Triclinic Li2Ga2SeSTe2 from first principles

This crystal was built from CuGaSeTe (Cc) by replacing Cu by Li, then replacing 50% of the Se by S in an ordered pattern.

We optimised the atoms and lattice with plane-wave HSE06 in our DFT code. For comparison we relaxed it with r2SCAN (our DFT code) and the machine-learned potential PET-OMAD-S+D3(BJ).

Computing times, on virtual CPUs of a shared AMD EPYC server
Method | k-points | One run
HSE06 (our DFT code) | 5×5×5 | 89 s on 4 CPUs
r2SCAN (our DFT code) | 5×5×5 | 2 min on 1 CPU
mBJ (VASP) | 5×5×5 | not given
TASK (GPAW) | 5×5×5 | not given
DD-RSH-CAM (VASP) | 3×3×3 | not given
PET-OMAD-S+D3(BJ) | n/a | under 1 s on 1 CPU
One run is the wall time to compute the 8-atom cell from scratch, at fixed geometry with those k-points, plus any analysis of its bands, orbitals and charges, which differs between methods. One run of DD-RSH-CAM (VASP) leaves out the run for its permittivity.

Spin-orbit coupling is left out of the properties listed below, though the crystal holds Te. The formation energy's elemental references include the S8 molecule.

The crystal is triclinic (P1). Its primitive cell in extended XYZ format, in Å:
8
Lattice="4.2918 -4.3011 0.0468 4.2527 4.2624 0.0799 -4.1323 0.0406 5.5282" pbc="T T T"
Li 4.249 -2.99 0.123
Li 2.054 3.056 2.766
Ga 2.464 -1.001 2.806
Ga 4.471 0.919 0.089
S 4.341 -0.951 1.452
Se 2.325 0.973 4.222
Te -1.838 1.111 4.173
Te 0.26 -1.134 1.4

Band gap (eV): HSE06 gives 2.87, r2SCAN gives 2.45
Formation energy (eV/atom): HSE06 gives −0.911, r2SCAN gives −0.922, PET-OMAD-S+D3(BJ) gives −0.753
Volume per atom (Å³): HSE06 gives 25.56, r2SCAN gives 25.59, PET-OMAD-S+D3(BJ) gives 23.85
Bulk modulus (GPa): PET-OMAD-S+D3(BJ) gives 38
Harmonic-mean hole mass (m_e): r2SCAN gives 0.49
Shear modulus (GPa): PET-OMAD-S+D3(BJ) gives 15

In HSE06 the gap is direct. Local-orbital rev-vdW-DF2 in the program CP2K disagrees on the band gap, giving 1.65 eV.

At 0 K, HSE06 finds no imaginary vibration at the zone centre.